Crystal record: Fe7Co2Al3 (C2/m)

This crystal was derived from Fe3Al (Fm-3m) by replacing 22.2% of the Fe by Co in an ordered pattern, then rearranging the Co and Fe atoms into a pattern of space group C2/m.

How was it computed?
PBEsol: plane-wave DFT (our DFT code), gave the structure
HSE06: hybrid DFT (our DFT code), at the PBEsol geometry
PET-OMat-S: machine-learned potential, relaxed for itself

Computing times, on virtual CPUs of a shared AMD EPYC server
Method | k-points | One run
PBEsol (our DFT code) | 8×8×8 | 2.2 min on 2 CPUs
v2-sregTM (VASP) | 8×8×8 | not given
r2SCAN (VASP) | 8×8×8 | not given
HSE06 (our DFT code) | 8×8×8 | 3.3 min on 16 CPUs
PET-OMat-S | n/a | under 1 s on 1 CPU
PBEsol+DMFT (w2dynamics) | 10×6×10 | not given
One run is the wall time to compute the 12-atom cell from scratch, at fixed geometry with those k-points, plus any analysis of its bands, orbitals and charges, which differs between methods. DMFT's k-points and times are for primitive cells, which can have fewer atoms, and one run covers its bands and all the iterations of its loop.

HSE06 tends to make a metal's bands too wide and its moments too large, so a GGA is often nearer to measurement. Bulk Fe7Co2Al3 (C2/m order) was computed with parallel spins. At its relaxed geometry under PBEsol, one antiparallel start ends about 50 meV per magnetic atom higher, and no other order was tried.

Where are the atoms?
{"space_group": "C2/m (No. 12)", "abc_angstrom": [13.218, 3.983, 5.656], "angles": [90, 115.21, 90], "sites": [["Al", "4i", 0.6681, 0, 0.1747], ["Al", "2c", 0, 0, 0.5], ["Fe", "4i", 0.3338, 0, 0.3314], ["Fe", "2a", 0, 0, 0], ["Co", "4i", 0.1657, 0, 0.415], ["Fe", "4i", 0.8331, 0, 0.0821], ["Fe", "4i", 0.4977, 0, 0.2463]]}

What is known of its stability?
At 0 K, PET-OMat-S finds no imaginary vibration in a supercell of 24 atoms.

What does the calculation predict?
Formation energy (eV/atom): PBEsol gives −0.247, PET-OMat-S gives −0.245
Spin moment per atom (μB): PBEsol gives 1.31, HSE06 gives 1.78
Volume per atom (Å³): PBEsol gives 11.23, PET-OMat-S gives 11.60
Bulk modulus (GPa): PET-OMat-S gives 166

It has no band gap in PBEsol, and the states at the Fermi level are mainly Fe d. It has none in HSE06 either. Dynamical mean-field theory (PBEsol+DMFT in w2dynamics; U = 7.3 eV and J = 0.88 eV on Co d; U = 6.6 eV and J = 0.82 eV on Fe d) describes the paramagnet at 600 K. Such results depend on U and J. The paramagnet is a bad metal, in which d electrons of Fe scatter too strongly to form quasiparticles, so it has no mass enhancement. It has unscreened d moments of up to 2.3 μB.